Relaxed structures: ScIr2In

In ScIr2In, one In atom in 8 was replaced by Mg or Sn. All runs used one cell of 32 atoms, in which the atoms and the lattice relaxed.

ScIr2In (Fm-3m), relaxed in HSE06:
{"group": "Fm-3m", "cell": {"a": 6.401}, "sites": [["In", "4b", 0, 0, 0.5], ["Ir", "8c", 0.25, 0.25, 0.25], ["Sc", "4a", 0, 0, 0]]}

ScIr2In (Fm-3m), relaxed in HSE12s:
{"group": "Fm-3m", "cell": {"a": 6.389}, "sites": [["In", "4b", 0, 0, 0.5], ["Ir", "8c", 0.25, 0.25, 0.25], ["Sc", "4a", 0, 0, 0]]}

Mg substituting for In in ScIr2In (Fm-3m), 1 in 8, relaxed in r2SCAN:
{"group": "Fm-3m", "cell": {"a": 12.805}, "sites": [["In", "4a", 0, 0, 0], ["In", "24d", 0, 0.25, 0.25], ["Ir", "32f", 0.1235, 0.1235, 0.3765], ["Ir", "32f", 0.1251, 0.1251, 0.1251], ["Mg", "4b", 0, 0, 0.5], ["Sc", "8c", 0.25, 0.25, 0.25], ["Sc", "24e", 0, 0, 0.2508]]}

Mg substituting for In in ScIr2In (Fm-3m), 1 in 8, relaxed in PBEsol:
{"group": "Fm-3m", "cell": {"a": 12.734}, "sites": [["In", "4a", 0, 0, 0], ["In", "24d", 0, 0.25, 0.25], ["Ir", "32f", 0.1235, 0.1235, 0.3765], ["Ir", "32f", 0.1251, 0.1251, 0.1251], ["Mg", "4b", 0, 0, 0.5], ["Sc", "8c", 0.25, 0.25, 0.25], ["Sc", "24e", 0, 0, 0.2508]]}

Mg substituting for In in ScIr2In (Fm-3m), 1 in 8, relaxed in HSE06:
{"group": "Fm-3m", "cell": {"a": 12.774}, "sites": [["In", "4a", 0, 0, 0], ["In", "24d", 0, 0.25, 0.25], ["Ir", "32f", 0.1236, 0.1236, 0.3764], ["Ir", "32f", 0.1251, 0.1251, 0.1251], ["Mg", "4b", 0, 0, 0.5], ["Sc", "8c", 0.25, 0.25, 0.25], ["Sc", "24e", 0, 0, 0.2509]]}

Mg substituting for In in ScIr2In (Fm-3m), 1 in 8, relaxed in HSE12s:
{"group": "Fm-3m", "cell": {"a": 12.751}, "sites": [["In", "4a", 0, 0, 0], ["In", "24d", 0, 0.25, 0.25], ["Ir", "32f", 0.1236, 0.1236, 0.3764], ["Ir", "32f", 0.125, 0.125, 0.125], ["Mg", "4b", 0, 0, 0.5], ["Sc", "8c", 0.25, 0.25, 0.25], ["Sc", "24e", 0, 0, 0.2509]]}

Sn substituting for In in ScIr2In (Fm-3m), 1 in 8, relaxed in r2SCAN:
{"group": "Fm-3m", "cell": {"a": 12.836}, "sites": [["In", "4a", 0, 0, 0], ["In", "24d", 0, 0.25, 0.25], ["Ir", "32f", 0.1242, 0.1242, 0.3758], ["Ir", "32f", 0.1252, 0.1252, 0.1252], ["Sc", "8c", 0.25, 0.25, 0.25], ["Sc", "24e", 0, 0, 0.249], ["Sn", "4b", 0, 0, 0.5]]}

Sn substituting for In in ScIr2In (Fm-3m), 1 in 8, relaxed in PBEsol:
{"group": "Fm-3m", "cell": {"a": 12.766}, "sites": [["In", "4a", 0, 0, 0], ["In", "24d", 0, 0.25, 0.25], ["Ir", "32f", 0.1242, 0.1242, 0.3758], ["Ir", "32f", 0.1252, 0.1252, 0.1252], ["Sc", "8c", 0.25, 0.25, 0.25], ["Sc", "24e", 0, 0, 0.2489], ["Sn", "4b", 0, 0, 0.5]]}

Sn substituting for In in ScIr2In (Fm-3m), 1 in 8, relaxed in HSE06:
{"group": "Fm-3m", "cell": {"a": 12.804}, "sites": [["In", "4a", 0, 0, 0], ["In", "24d", 0, 0.25, 0.25], ["Ir", "32f", 0.1241, 0.1241, 0.3759], ["Ir", "32f", 0.1252, 0.1252, 0.1252], ["Sc", "8c", 0.25, 0.25, 0.25], ["Sc", "24e", 0, 0, 0.249], ["Sn", "4b", 0, 0, 0.5]]}

Sn substituting for In in ScIr2In (Fm-3m), 1 in 8, relaxed in HSE12s:
{"group": "Fm-3m", "cell": {"a": 12.781}, "sites": [["In", "4a", 0, 0, 0], ["In", "24d", 0, 0.25, 0.25], ["Ir", "32f", 0.1241, 0.1241, 0.3759], ["Ir", "32f", 0.1252, 0.1252, 0.1252], ["Sc", "8c", 0.25, 0.25, 0.25], ["Sc", "24e", 0, 0, 0.249], ["Sn", "4b", 0, 0, 0.5]]}
